Computed properties of Mg3CdO4 (P-6m2)

Mg3CdO4 was built from Mg3ZnO4 (P-6m2; itself made from MgO by substitution) by replacing Zn by Cd.

How was it computed?
The geometry is from HSE06 (VASP, 520 eV cutoff) under symmetry constraints. Values from r2SCAN (VASP) and the machine-learned potential SevenNet-l3i5 follow a separate relaxation.

Computing times, on virtual CPUs of a shared AMD EPYC server
Method | k-points | One run
HSE06 (VASP) | 7×7×3 | not given
r2SCAN (VASP) | 8×8×3 | not given
rSCAN (GPAW) | 8×8×3 | 3.8 min on 2 CPUs
r2SCAN-L (VASP) | 8×8×3 | not given
CAM-B3LYP (VASP) | 5×5×2 | not given
HSE06+BSE (VASP) | 12×12×5 | not given
SevenNet-l3i5 | n/a | under 1 s on 1 CPU
One run is the wall time to compute the 8-atom cell from scratch, at fixed geometry with those k-points, plus any analysis of its bands, orbitals and charges, which differs between methods. Semilocal runs correct the energies, forces and stresses of HSE06 (VASP) for a coarse k-mesh, and a single run's time leaves them out. The time of a method with +BSE in its name includes its semilocal bands and screening, but not the run whose gap it borrows.

Where are the atoms?
The crystal is hexagonal (P-6m2). Its primitive cell in POSCAR format:
Mg3CdO4
1.0
3.6222 0 0
-1.8111 3.1369 0
0 0 8.7335
O Mg Cd
4 3 1
Direct
0.6667 0.3333 0.7674
0.3333 0.6667 0
0.6667 0.3333 0.2326
0.3333 0.6667 0.5
0.6667 0.3333 0
0.3333 0.6667 0.763
0.3333 0.6667 0.237
0.6667 0.3333 0.5

What does the calculation predict?
Property | Method and value
Band gap (eV) | HSE06 gives 3.15, r2SCAN gives 2.14
Formation energy (eV/atom) | HSE06 gives −2.265, r2SCAN gives −2.435, SevenNet-l3i5 gives −2.165
Volume per atom (Å³) | HSE06 gives 12.40, r2SCAN gives 12.39, SevenNet-l3i5 gives 12.84
Bulk modulus (GPa) | SevenNet-l3i5 gives 121

In HSE06 the gap is direct; the valence edge is mainly O p and Cd d; the conduction edge is mainly O s and Cd s. CAM-B3LYP typically makes a semiconductor's gap 2.5 eV too wide. The hybrid CAM-B3LYP in the program VASP disagrees on the band gap, giving 6.25 eV. Excitons were added by the Bethe-Salpeter equation (HSE06+BSE, in VASP), on r2SCAN bands moved rigidly to the gap of HSE06. In tests, such excitons' binding energies lay 10 to 90% above those of published calculations. The ions are held still. In a polar crystal their screening weakens the real binding, at times severalfold if it is well under 1 eV. The equation's k-mesh and limited bands can put its refractive index 5% off, or 10% near the absorption edge. HSE06's gap is often 1 to 3 eV too narrow in a wide-gap crystal, and about 1 eV in a thin film, which puts the excitons too low by as much, and an index up to 15% too high. In HSE06+BSE, the lowest direct exciton's binding energy is 0.50 eV, the lowest bright exciton's energy is 2.66 eV and the mean refractive index at 589 nm is 1.97. The binding energy counts from the smallest direct gap, and that exciton is bright.

What is known of its stability?
At 0 K, PBEsol in the program VASP finds it unstable, with imaginary vibration at the zone centre (down to 31i cm⁻¹), though PBEsol in the program GPAW finds no imaginary vibration at the zone centre.